Relaxed structures: Ca2RuH6

Films of Ca2RuH6 with (111) faces were cut to different thicknesses. Each has the bulk's composition, and bare surfaces. The in-plane lattice was held at the bulk's, and all atoms relaxed.

Ca2RuH6 (Fm-3m), relaxed in r2SCAN+D3(BJ)-ATM:
{"group": "Fm-3m", "cell": {"a": 7.149}, "sites": [["Ca", "8c", 0.25, 0.25, 0.25], ["H", "24e", 0, 0, 0.2381], ["Ru", "4a", 0, 0, 0]]}

The (111) surface of Ca2RuH6 (Fm-3m), 4.1 Å film, relaxed in HSE06:
9
Lattice="5.0803 0 0 -2.5401 4.3996 0 0 0 15.0561" pbc="T T F"
H 2.54 0.076 6.524
H 1.336 2.162 6.524
H 3.744 2.162 6.524
Ca 0 0 6.651
Ru 2.54 1.467 7.528
Ca 0 2.933 8.405
H 1.336 0.771 8.532
H 3.744 0.771 8.532
H 2.54 2.857 8.532

The (111) surface of Ca2RuH6 (Fm-3m), 4.1 Å film, relaxed in PBEsol:
9
Lattice="5.0362 0 0 -2.5181 4.3615 0 0 0 15.0561" pbc="T T F"
H 2.518 0.066 6.524
H 1.316 2.148 6.524
H 3.72 2.148 6.524
Ca 0 0 6.643
Ru 2.518 1.454 7.528
Ca 0 2.908 8.413
H 1.316 0.76 8.532
H 3.72 0.76 8.532
H 2.518 2.842 8.532

The (111) surface of Ca2RuH6 (Fm-3m), 4.1 Å film, relaxed in r2SCAN:
9
Lattice="5.0806 0 0 -2.5403 4.3999 0 0 0 15.0561" pbc="T T F"
H 2.54 0.075 6.526
H 1.335 2.162 6.526
H 3.745 2.162 6.526
Ca 0 0 6.643
Ru 2.54 1.467 7.528
Ca 0 2.933 8.413
H 1.335 0.771 8.53
H 3.745 0.771 8.53
H 2.54 2.858 8.53

The (111) surface of Ca2RuH6 (Fm-3m), 4.1 Å film, relaxed in r2SCAN+D3(BJ)-ATM:
9
Lattice="5.0549 0 0 -2.5274 4.3777 0 0 0 15.0561" pbc="T T F"
H 2.527 0.069 6.526
H 1.324 2.154 6.526
H 3.731 2.154 6.526
Ca 0 0 6.635
Ru 2.527 1.459 7.528
Ca 0 2.918 8.421
H 1.324 0.764 8.531
H 3.731 0.764 8.531
H 2.527 2.849 8.531

The (111) surface of Ca2RuH6 (Fm-3m), 8.2 Å film, relaxed in HSE06:
18
Lattice="5.0803 0 0 -2.5401 4.3996 0 0 0 19.1684" pbc="T T F"
H 2.54 0.08 6.513
H 1.34 2.16 6.513
H 3.741 2.16 6.513
Ca 0 0 6.623
Ru 2.54 1.467 7.513
H 1.331 0.768 8.497
H 3.749 0.768 8.497
Ca 0 2.933 8.542
H 2.54 2.863 8.497
Ca 2.54 1.467 10.627
H 0 1.537 10.672
H -1.209 3.631 10.672
H 1.209 3.631 10.672
Ru 0 2.933 11.655
Ca 0 0 12.545
H -1.201 2.24 12.655
H 1.201 2.24 12.655
H 0 4.319 12.655

The (111) surface of Ca2RuH6 (Fm-3m), 8.2 Å film, relaxed in PBEsol:
18
Lattice="5.0362 0 0 -2.5181 4.3615 0 0 0 19.1684" pbc="T T F"
H 2.518 0.069 6.53
H 1.319 2.146 6.53
H 3.717 2.146 6.53
Ca 0 0 6.635
Ru 2.518 1.454 7.53
H 1.308 0.755 8.514
H 3.728 0.755 8.514
H 2.518 2.851 8.514
Ca 0 2.908 8.552
Ca 2.518 1.454 10.617
H 0 1.51 10.654
H -1.21 3.606 10.654
H 1.21 3.606 10.654
Ru 0 2.908 11.639
Ca 0 0 12.534
H -1.199 2.215 12.639
H 1.199 2.215 12.639
H 0 4.292 12.639

The (111) surface of Ca2RuH6 (Fm-3m), 8.2 Å film, relaxed in r2SCAN:
18
Lattice="5.0806 0 0 -2.5403 4.3999 0 0 0 19.1684" pbc="T T F"
H 2.54 0.079 6.514
H 1.339 2.16 6.514
H 3.742 2.16 6.514
Ca 0 0 6.618
Ru 2.54 1.467 7.512
H 1.331 0.769 8.495
H 3.749 0.769 8.495
Ca 0 2.933 8.544
H 2.54 2.863 8.495
Ca 2.54 1.467 10.624
H 0 1.537 10.673
H -1.209 3.631 10.673
H 1.209 3.631 10.673
Ru 0 2.933 11.656
Ca 0 0 12.551
H -1.202 2.239 12.654
H 1.202 2.239 12.654
H 0 4.321 12.654

The (111) surface of Ca2RuH6 (Fm-3m), 8.2 Å film, relaxed in r2SCAN+D3(BJ)-ATM:
18
Lattice="5.0549 0 0 -2.5274 4.3777 0 0 0 19.1684" pbc="T T F"
H 2.527 0.073 6.519
H 1.327 2.153 6.519
H 3.728 2.153 6.519
Ca 0 0 6.62
Ru 2.527 1.459 7.517
H 1.32 0.762 8.501
H 3.735 0.762 8.501
Ca 0 2.918 8.549
H 2.527 2.854 8.501
Ca 2.527 1.459 10.619
H 0 1.524 10.667
H -1.208 3.616 10.667
H 1.208 3.616 10.667
Ru 0 2.918 11.651
Ca 0 0 12.549
H -1.201 2.225 12.649
H 1.201 2.225 12.649
H 0 4.305 12.649

The (111) surface of Ca2RuH6 (Fm-3m), 12.3 Å film, relaxed in HSE06:
27
Lattice="5.0803 0 0 -2.5401 4.3996 0 0 0 23.2807" pbc="T T F"
H 2.54 0.08 6.495
H 1.34 2.16 6.495
H 3.741 2.16 6.495
Ca 0 0 6.606
Ru 2.54 1.467 7.495
H 1.331 0.768 8.479
H 3.749 0.768 8.479
Ca 0 2.933 8.525
H 2.54 2.863 8.479
Ca 2.54 1.467 10.604
H 0 1.543 10.657
H -1.204 3.628 10.657
H 1.204 3.628 10.657
Ru 0 2.933 11.64
H -1.204 2.238 12.624
H 1.204 2.238 12.624
H 0 4.324 12.624
Ca 0 0 12.677
H 1.209 0.698 14.802
H 3.871 0.698 14.802
Ca 0 2.933 14.756
H 2.54 3.003 14.802
Ru 0 0 15.786
Ca 2.54 1.467 16.675
H 0 1.386 16.786
H -1.34 3.707 16.786
H 1.34 3.707 16.786

The (111) surface of Ca2RuH6 (Fm-3m), 12.3 Å film, relaxed in PBEsol:
27
Lattice="5.0362 0 0 -2.5181 4.3615 0 0 0 23.2807" pbc="T T F"
H 2.518 0.069 6.53
H 1.319 2.146 6.53
H 3.717 2.146 6.53
Ca 0 0 6.635
Ru 2.518 1.454 7.53
H 1.308 0.755 8.514
H 3.728 0.755 8.514
H 2.518 2.851 8.514
Ca 0 2.908 8.552
Ca 2.518 1.454 10.613
H 0 1.516 10.656
H -1.205 3.603 10.656
H 1.205 3.603 10.656
Ru 0 2.908 11.64
H -1.205 2.212 12.625
H 1.205 2.212 12.625
H 0 4.299 12.625
Ca 0 0 12.668
Ca 0 2.908 14.728
H 1.21 0.699 14.767
H 3.826 0.699 14.767
H 2.518 2.964 14.767
Ru 0 0 15.751
Ca 2.518 1.454 16.646
H 0 1.385 16.751
H -1.319 3.669 16.751
H 1.319 3.669 16.751

The (111) surface of Ca2RuH6 (Fm-3m), 12.3 Å film, relaxed in r2SCAN:
27
Lattice="5.0806 0 0 -2.5403 4.3999 0 0 0 23.2807" pbc="T T F"
H 2.54 0.079 6.496
H 1.339 2.16 6.496
H 3.742 2.16 6.496
Ca 0 0 6.6
Ru 2.54 1.467 7.494
H 1.331 0.769 8.477
H 3.749 0.769 8.477
Ca 0 2.933 8.527
H 2.54 2.863 8.477
Ca 2.54 1.467 10.603
H 0 1.543 10.657
H -1.204 3.628 10.657
H 1.204 3.628 10.657
Ru 0 2.933 11.64
H -1.204 2.238 12.624
H 1.204 2.238 12.624
H 0 4.324 12.624
Ca 0 0 12.677
H 1.209 0.698 14.804
H 3.871 0.698 14.804
Ca 0 2.933 14.754
H 2.54 3.004 14.804
Ru 0 0 15.787
Ca 2.54 1.467 16.68
H 0 1.388 16.785
H -1.339 3.706 16.785
H 1.339 3.706 16.785

The (111) surface of Ca2RuH6 (Fm-3m), 12.3 Å film, relaxed in r2SCAN+D3(BJ)-ATM:
27
Lattice="5.0549 0 0 -2.5274 4.3777 0 0 0 23.2807" pbc="T T F"
H 2.527 0.073 6.511
H 1.327 2.153 6.511
H 3.728 2.153 6.511
Ca 0 0 6.612
Ru 2.527 1.459 7.509
H 1.32 0.762 8.493
H 3.735 0.762 8.493
Ca 0 2.918 8.541
H 2.527 2.854 8.493
Ca 2.527 1.459 10.608
H 0 1.529 10.658
H -1.204 3.613 10.658
H 1.204 3.613 10.658
Ru 0 2.918 11.64
H -1.204 2.224 12.623
H 1.204 2.224 12.623
H 0 4.308 12.623
Ca 0 0 12.673
Ca 0 2.918 14.74
H 1.208 0.697 14.788
H 3.847 0.697 14.788
H 2.527 2.983 14.788
Ru 0 0 15.772
Ca 2.527 1.459 16.669
H 0 1.387 16.77
H -1.327 3.684 16.77
H 1.327 3.684 16.77

The (111) surface of Ca2RuH6 (Fm-3m), 16.4 Å film, relaxed in HSE06:
36
Lattice="5.0803 0 0 -2.5401 4.3996 0 0 0 27.393" pbc="T T F"
H 2.54 0.08 6.477
H 1.34 2.16 6.477
H 3.741 2.16 6.477
Ca 0 0 6.588
Ru 2.54 1.467 7.477
H 1.331 0.768 8.461
H 3.749 0.768 8.461
Ca 0 2.933 8.506
H 2.54 2.863 8.461
H 0 1.543 10.639
Ca 2.54 1.467 10.586
H -1.204 3.628 10.639
H 1.204 3.628 10.639
Ru 0 2.933 11.622
H -1.204 2.238 12.606
H 1.204 2.238 12.606
H 0 4.324 12.606
Ca 0 0 12.66
Ca 0 2.933 14.733
H 1.204 0.695 14.787
H 3.876 0.695 14.787
H 2.54 3.009 14.787
Ru 0 0 15.771
H 0 1.39 16.754
Ca 2.54 1.467 16.807
H -1.336 3.704 16.754
H 1.336 3.704 16.754
Ca 0 0 18.887
H 2.54 0.07 18.932
H 1.331 2.165 18.932
H 3.749 2.165 18.932
Ru 2.54 1.467 19.916
Ca 0 2.933 20.805
H 1.34 0.773 20.916
H 3.741 0.773 20.916
H 2.54 2.853 20.916

The (111) surface of Ca2RuH6 (Fm-3m), 16.4 Å film, relaxed in PBEsol:
36
Lattice="5.0362 0 0 -2.5181 4.3615 0 0 0 27.393" pbc="T T F"
H 2.518 0.069 6.531
H 1.319 2.146 6.531
H 3.717 2.146 6.531
Ca 0 0 6.635
Ru 2.518 1.454 7.53
H 1.308 0.755 8.515
H 3.728 0.755 8.515
H 2.518 2.851 8.515
Ca 0 2.908 8.553
Ca 2.518 1.454 10.614
H 0 1.516 10.656
H -1.205 3.604 10.656
H 1.205 3.604 10.656
Ru 0 2.908 11.641
H -1.205 2.212 12.625
H 1.205 2.212 12.625
H 0 4.299 12.625
Ca 0 0 12.669
Ca 0 2.908 14.724
H 1.205 0.696 14.768
H 3.831 0.696 14.768
H 2.518 2.97 14.768
Ru 0 0 15.752
H 0 1.392 16.737
H -1.313 3.666 16.737
H 1.313 3.666 16.737
Ca 2.518 1.454 16.779
Ca 0 0 18.84
H 2.518 0.056 18.878
H 1.308 2.153 18.878
H 3.728 2.153 18.878
Ru 2.518 1.454 19.863
Ca 0 2.908 20.758
H 1.319 0.762 20.862
H 3.717 0.762 20.862
H 2.518 2.838 20.862

The (111) surface of Ca2RuH6 (Fm-3m), 16.4 Å film, relaxed in r2SCAN:
36
Lattice="5.0806 0 0 -2.5403 4.3999 0 0 0 27.393" pbc="T T F"
H 2.54 0.079 6.478
H 1.339 2.16 6.478
H 3.742 2.16 6.478
Ca 0 0 6.582
Ru 2.54 1.467 7.476
H 1.331 0.769 8.459
H 3.749 0.769 8.459
Ca 0 2.933 8.509
H 2.54 2.863 8.459
H 0 1.543 10.639
Ca 2.54 1.467 10.585
H -1.204 3.629 10.639
H 1.204 3.629 10.639
Ru 0 2.933 11.622
H -1.204 2.238 12.605
H 1.204 2.238 12.605
H 0 4.324 12.605
Ca 0 0 12.66
Ca 0 2.933 14.733
H 1.204 0.695 14.788
H 3.876 0.695 14.788
H 2.54 3.009 14.788
Ru 0 0 15.771
H 0 1.391 16.754
Ca 2.54 1.467 16.808
H -1.336 3.705 16.754
H 1.336 3.705 16.754
Ca 0 0 18.884
H 2.54 0.07 18.934
H 1.331 2.165 18.934
H 3.749 2.165 18.934
Ru 2.54 1.467 19.917
Ca 0 2.933 20.811
H 1.339 0.773 20.915
H 3.742 0.773 20.915
H 2.54 2.854 20.915

The (111) surface of Ca2RuH6 (Fm-3m), 16.4 Å film, relaxed in r2SCAN+D3(BJ)-ATM:
36
Lattice="5.0549 0 0 -2.5274 4.3777 0 0 0 27.393" pbc="T T F"
H 2.527 0.073 6.503
H 1.327 2.153 6.503
H 3.728 2.153 6.503
Ca 0 0 6.604
Ru 2.527 1.459 7.501
H 1.32 0.762 8.485
H 3.735 0.762 8.485
Ca 0 2.918 8.533
H 2.527 2.854 8.485
H 0 1.528 10.649
Ca 2.527 1.459 10.6
H -1.204 3.613 10.649
H 1.204 3.613 10.649
Ru 0 2.918 11.632
H -1.204 2.224 12.615
H 1.204 2.224 12.615
H 0 4.308 12.615
Ca 0 0 12.664
Ca 0 2.918 14.729
H 1.204 0.695 14.778
H 3.851 0.695 14.778
H 2.527 2.988 14.778
Ru 0 0 15.761
H 0 1.39 16.744
H -1.324 3.683 16.744
H 1.324 3.683 16.744
Ca 2.527 1.459 16.793
Ca 0 0 18.86
H 2.527 0.065 18.908
H 1.32 2.156 18.908
H 3.735 2.156 18.908
Ru 2.527 1.459 19.892
Ca 0 2.918 20.789
H 1.327 0.766 20.89
H 3.728 0.766 20.89
H 2.527 2.846 20.89
